Relaxed structures: W2AlGaS8

Shear strain was applied to W2AlGaS8 between [010] and [100]. The strain is the decrease of the right angle between them, in hundredths of a radian. Indices refer to the conventional cell of the ordered crystal (Cm). Only the atoms relaxed in the strained cells.

W2AlGaS8 (Cm), relaxed in AM05 (VASP):
{"group": "Cm", "cell": {"a": 10.7, "b": 6.746, "c": 6.066, "beta": 96.72}, "sites": [["Al", "2a", 0.2816, 0.5, 0.4424], ["Ga", "2a", 0.2139, 0, 0.5591], ["S", "2a", 0.1173, 0, 0.8827], ["S", "2a", 0.1468, 0.5, 0.8658], ["S", "2a", 0.3525, 0, 0.1304], ["S", "2a", 0.3864, 0.5, 0.127], ["S", "4b", 0.1223, 0.2672, 0.3512], ["S", "4b", 0.3791, 0.2387, 0.648], ["W", "4b", 0.4993, 0.2046, 0.9971]]}

W2AlGaS8 (Cm), relaxed in LDA (SIESTA):
{"group": "Cm", "cell": {"a": 10.448, "b": 6.727, "c": 5.941, "beta": 95.23}, "sites": [["Al", "2a", 0.2753, 0.5, 0.4592], ["Ga", "2a", 0.2197, 0, 0.547], ["S", "2a", 0.1232, 0, 0.8871], ["S", "2a", 0.1529, 0.5, 0.8603], ["S", "2a", 0.3471, 0, 0.1335], ["S", "2a", 0.3789, 0.5, 0.1232], ["S", "4b", 0.1157, 0.2674, 0.3566], ["S", "4b", 0.3861, 0.2385, 0.6412], ["W", "4b", 0.4996, 0.2056, 0.997]]}

W2AlGaS8 (Cm), +2.25% shear strain between [010] and [100], relaxed in r2SCAN (our DFT code):
12
Lattice="-3.3348 5.5327 0.0535 3.4551 5.6123 0.0543 -0.0074 -0.7469 -6.081" pbc="T T T"
W -1.353 4.807 -6.013
W 1.451 4.818 -6.006
S -0.01 0.533 -5.257
S 0.038 6.443 -5.188
S 1.673 3.656 -3.955
S -1.59 3.622 -3.949
Ga 0.016 1.926 -3.41
Al 0.096 8.43 -2.551
S -1.51 6.773 -2.019
S 1.665 6.789 -2.016
S 0.068 3.948 -0.784
S 0.125 9.898 -0.773

W2AlGaS8 (Cm), +2.25% shear strain between [010] and [100], relaxed in PBEsol (our DFT code):
12
Lattice="-3.3193 5.2838 -0.0004 3.4391 5.3598 -0.0004 -0.0074 -0.6548 -5.9992" pbc="T T T"
W -1.335 4.655 -5.986
W 1.437 4.669 -5.98
S -0.01 0.688 -5.302
S 0.042 6.335 -5.182
S -1.582 3.615 -3.875
S 1.646 3.649 -3.873
Ga 0.02 1.934 -3.332
Al 0.093 8.007 -2.683
S -1.49 6.364 -2.122
S 1.656 6.384 -2.118
S 0.068 3.651 -0.792
S 0.124 9.327 -0.756

W2AlGaS8 (Cm), +2.25% shear strain between [010] and [100], relaxed in LDA (SIESTA):
12
Lattice="-3.3041 5.1858 -0.0449 3.4233 5.2604 -0.0456 -0.0073 -0.5935 -5.9122" pbc="T T T"
W -1.332 4.62 -5.943
W 1.434 4.635 -5.937
S -0.011 0.76 -5.256
S 0.044 6.31 -5.147
S -1.577 3.634 -3.83
S 1.633 3.672 -3.822
Ga 0.022 1.97 -3.254
Al 0.09 7.827 -2.785
S -1.479 6.208 -2.167
S 1.65 6.233 -2.161
S 0.067 3.547 -0.819
S 0.123 9.107 -0.807

W2AlGaS8 (Cm), +4.5% shear strain between [010] and [100], relaxed in r2SCAN (our DFT code):
12
Lattice="-3.2746 5.4929 0.0531 3.5153 5.6521 0.0546 -0.0148 -0.7469 -6.081" pbc="T T T"
W -1.303 4.8 -6.017
W 1.501 4.822 -6
S -0.02 0.538 -5.262
S 0.076 6.443 -5.191
S 1.714 3.68 -3.955
S -1.547 3.609 -3.943
Ga 0.03 1.916 -3.405
Al 0.192 8.433 -2.551
S -1.431 6.762 -2.024
S 1.74 6.794 -2.018
S 0.137 3.948 -0.784
S 0.25 9.896 -0.77

W2AlGaS8 (Cm), +4.5% shear strain between [010] and [100], relaxed in PBEsol (our DFT code):
12
Lattice="-3.2595 5.2458 -0.0004 3.499 5.3978 -0.0004 -0.0147 -0.6548 -5.9992" pbc="T T T"
W -1.284 4.648 -5.99
W 1.488 4.676 -5.977
S -0.021 0.688 -5.303
S 0.084 6.334 -5.182
S -1.548 3.601 -3.874
S 1.678 3.668 -3.87
Ga 0.039 1.93 -3.333
Al 0.186 8.01 -2.682
S -1.407 6.353 -2.124
S 1.738 6.392 -2.118
S 0.135 3.653 -0.793
S 0.248 9.325 -0.754

W2AlGaS8 (Cm), +4.5% shear strain between [010] and [100], relaxed in LDA (SIESTA):
12
Lattice="-3.2445 5.1485 -0.0446 3.4829 5.2977 -0.0459 -0.0147 -0.5935 -5.9122" pbc="T T T"
W -1.28 4.613 -5.945
W 1.486 4.642 -5.935
S -0.021 0.761 -5.257
S 0.088 6.309 -5.147
S -1.549 3.618 -3.832
S 1.66 3.693 -3.817
Ga 0.042 1.968 -3.255
Al 0.181 7.827 -2.786
S -1.394 6.195 -2.17
S 1.736 6.244 -2.159
S 0.133 3.549 -0.82
S 0.246 9.105 -0.806

W2AlGaS8 (Cm), +6.75% shear strain between [010] and [100], relaxed in r2SCAN (our DFT code):
12
Lattice="-3.2145 5.4531 0.0527 3.5755 5.6919 0.055 -0.0222 -0.7469 -6.081" pbc="T T T"
W -1.252 4.793 -6.022
W 1.551 4.825 -5.992
S -0.03 0.545 -5.27
S 0.114 6.442 -5.196
S 1.756 3.71 -3.952
S -1.501 3.599 -3.935
Ga 0.038 1.898 -3.397
Al 0.291 8.441 -2.552
S -1.352 6.75 -2.032
S 1.812 6.796 -2.022
S 0.205 3.949 -0.785
S 0.376 9.894 -0.765

W2AlGaS8 (Cm), +6.75% shear strain between [010] and [100], relaxed in PBEsol (our DFT code):
12
Lattice="-3.1996 5.2078 -0.0004 3.5589 5.4358 -0.0004 -0.0221 -0.6548 -5.9992" pbc="T T T"
W -1.233 4.64 -5.993
W 1.539 4.683 -5.973
S -0.033 0.689 -5.305
S 0.126 6.332 -5.184
S -1.514 3.589 -3.872
S 1.71 3.689 -3.867
Ga 0.056 1.924 -3.333
Al 0.279 8.014 -2.68
S -1.324 6.342 -2.128
S 1.819 6.398 -2.12
S 0.203 3.655 -0.793
S 0.372 9.324 -0.751

W2AlGaS8 (Cm), +6.75% shear strain between [010] and [100], relaxed in AM05 (VASP):
12
Lattice="-3.1936 5.2357 0.0223 3.5522 5.465 0.0233 -0.0221 -0.6838 -6.0269" pbc="T T T"
W -1.227 4.638 -5.997
W 1.532 4.681 -5.977
S -0.031 0.653 -5.319
S 0.122 6.327 -5.191
S -1.505 3.574 -3.883
S 1.712 3.672 -3.883
Ga 0.054 1.894 -3.36
Al 0.28 8.07 -2.629
S -1.325 6.389 -2.096
S 1.811 6.44 -2.09
S 0.204 3.687 -0.771
S 0.372 9.394 -0.719

W2AlGaS8 (Cm), +6.75% shear strain between [010] and [100], relaxed in LDA (SIESTA):
12
Lattice="-3.1848 5.1112 -0.0443 3.5425 5.335 -0.0462 -0.022 -0.5935 -5.9122" pbc="T T T"
W -1.228 4.606 -5.948
W 1.537 4.649 -5.932
S -0.033 0.762 -5.259
S 0.131 6.308 -5.148
S -1.52 3.603 -3.833
S 1.688 3.715 -3.811
Ga 0.063 1.964 -3.256
Al 0.272 7.83 -2.784
S -1.308 6.181 -2.176
S 1.82 6.252 -2.158
S 0.2 3.551 -0.821
S 0.369 9.103 -0.803
